Hg2Mo2Ni3Ir (I4mm)

This crystal was built from MgMoIr2 (P4/mmm) by replacing Mg by Hg, then replacing 75% of the Ir by Ni in an ordered pattern.

We optimised the atoms and lattice with plane-wave r2SCAN in our DFT code, keeping the symmetry. We then ran RPA@r2SCAN (VASP) on the result. For comparison we relaxed it with PBEsol (our DFT code).

Computing times, on virtual CPUs of a shared AMD EPYC server
Method | k-points | One run
r2SCAN (our DFT code) | 9×9×9 | 99 s on 1 CPU
PBEsol (our DFT code) | 9×9×9 | 81 s on 1 CPU
r2SCAN (our DFT code, second run) | 9×9×9 | 73 s on 1 CPU
RPA@r2SCAN (VASP) | n/a | not given
One run is the wall time to compute the 8-atom cell from scratch, at fixed geometry with those k-points, plus any analysis of its bands, orbitals and charges, which differs between methods. The RPA's time for a cell covers about twenty starts of its program, on the primitive cell and several k-meshes, which count as one run.

The properties listed below are for a state with no moment on Ni. The RPA's numerical error is about 5 meV per atom in a crystal with a clear gap and 15 in one without, or at times three times that, so it doesn't resolve smaller differences. Its formation energies count from magnetic elements whose own energies can be 0.1 to 0.2 eV per atom off. The density of states is a broadened average over interpolated bands, and can be 20% or more from the value at the Fermi level itself.

{"space_group": "I4mm (No. 107)", "abc_angstrom": [3.911, 3.911, 15.264], "angles": [90, 90, 90], "sites": [["Hg", "4b", 0, 0.5, 0.0046], ["Mo", "4b", 0, 0.5, 0.2474], ["Ni", "2a", 0, 0, 0.1345], ["Ni", "2a", 0, 0, 0.6341], ["Ni", "2a", 0, 0, 0.3645], ["Ir", "2a", 0, 0, 0.8629]]}

Formation energy (eV/atom): r2SCAN gives 0.122, PBEsol gives 0.048, RPA@r2SCAN gives 0.076
Volume per atom (Å³): r2SCAN gives 14.60, PBEsol gives 14.33
Bulk modulus (GPa): r2SCAN gives 186, PBEsol gives 198
Density of states within 0.4 eV of E_F (states/eV per atom): r2SCAN gives 0.66, PBEsol gives 0.68

It has no band gap in r2SCAN, and the states at the Fermi level are mainly Mo d and Ni d.

At 0 K, PBEsol finds no imaginary vibration at the zone centre. In r2SCAN it is unstable against its elements. In RPA@r2SCAN (VASP), at the r2SCAN geometry, this crystal's energy of mixing from HgMoIr2 and HgMoNi2 in the P4/mmm structure is −3.8 meV/atom.